PtAu2AgIn2 (R3m)

PtAu2AgIn2 was modelled from PdAu2AgIn2 (R3m; itself made from AuIn2 by substitution) by replacing Pd by Pt.

The geometry is from r2SCAN (our DFT code, 500 eV cutoff) under symmetry constraints. Values from PBEsol (our DFT code) and the machine-learned potential PET-OMat-S follow a separate relaxation.

Computing times, on virtual CPUs of a shared AMD EPYC server
Method | k-points | One run
r2SCAN (our DFT code) | 10×10×10 | 2.8 min on 1 CPU
r2SCAN (VASP) | 10×10×10 | not given
PBEsol (our DFT code) | 10×10×10 | 1.8 min on 1 CPU
MS-B86bl (VASP) | 10×10×10 | not given
r2SCAN+rVV10 (our DFT code) | 10×10×10 | 91 s on 1 CPU
HSE06 (our DFT code) | 8×8×8 | 2.3 min on 8 CPUs
HSEsol (our DFT code) | 8×8×8 | 2.7 min on 8 CPUs
PET-OMat-S | n/a | under 1 s on 1 CPU
One run is the wall time to compute the 6-atom cell from scratch, at fixed geometry with those k-points, plus any analysis of its bands, orbitals and charges, which differs between methods.

A machine-learned potential finds that this structure, once disturbed, distorts and gains at least 73 meV per atom. The density of states is a broadened average over interpolated bands, and can be 20% or more from the value at the Fermi level itself.

Formation energy (eV/atom): r2SCAN gives −0.136, PBEsol gives −0.056, PET-OMat-S gives −0.101
Volume per atom (Å³): r2SCAN gives 21.24, PBEsol gives 20.75, PET-OMat-S gives 22.01
Density of states at E_F (states/eV per atom): r2SCAN gives 0.37, PBEsol gives 0.39

It has no band gap in r2SCAN. It has none in HSE06 or HSEsol either.

At 0 K, PET-OMat-S finds almost no stiffness against one strain.

The crystal is trigonal (R3m). Its primitive cell in extended XYZ format, in Å:
6
Lattice="-4.1678 0 0 2.0839 -3.6094 0 2.0839 1.2031 8.4736" pbc="T T T"
Pt 2.084 -1.203 7.045
Ag 0 0 2.892
In -2.084 -1.203 1.308
In 0 -2.406 5.678
Au 0 0 0.025
Au -2.084 -1.203 4.237